Tetragonal AgHF2 from first principles

This crystal was built from KHF2 (I4/mcm) by replacing K by Ag.

Method
r2SCAN: meta-GGA DFT (VASP), gave the structure
HSE06@PBE: hybrid DFT (GPAW), at the r2SCAN geometry
PBE: plane-wave DFT (VASP), relaxed for itself
PET-MAD-S 1.6: machine-learned potential, relaxed for itself

Computing times, on virtual CPUs of a shared server
Method | k-points | One run
r2SCAN (VASP) | 6×6×6 | not given
r2SCAN (GPAW) | 6×6×6 | 6 min on 4 CPUs
PBE (VASP) | 6×6×6 | not given
r2SCAN+D3(BJ) (VASP) | 6×6×6 | not given
HSE06@PBE (GPAW) | 3×3×3 | 2.5 min on 2 CPUs
PET-MAD-S 1.6 | n/a | under 1 s on 1 CPU
One run is the wall time to compute the 8-atom cell from scratch, at fixed geometry with those k-points, plus any analysis of its bands, orbitals and charges, which differs between methods.

Structure
The crystal is tetragonal, I4/mcm (No. 140), with a = 5.516 Å, c = 5.777 Å. Its sites are H 4d (0, 1/2, 0); F 8h (0.354, 0.146, 0); Ag 4a (0, 0, 1/4).

Properties
Property | r2SCAN | HSE06@PBE | PBE | PET-MAD-S 1.6
Band gap (eV) | 1.89 | 3.29 | 1.52 | n/a
Formation energy (eV/atom) | −1.450 | n/a | −1.303 | −1.441
Volume per atom (Å³) | 10.98 | n/a | 11.78 | 11.07
Bulk modulus (GPa) | n/a | n/a | n/a | 62
Harmonic-mean electron mass (m_e) | 0.494 | n/a | 0.490 | n/a

In r2SCAN the gap is indirect; the valence edge is mainly Ag d; the conduction edge is mainly Ag s.

Stability
At 0 K, PET-MAD-S 1.6 finds no imaginary vibration in a supercell of 64 atoms.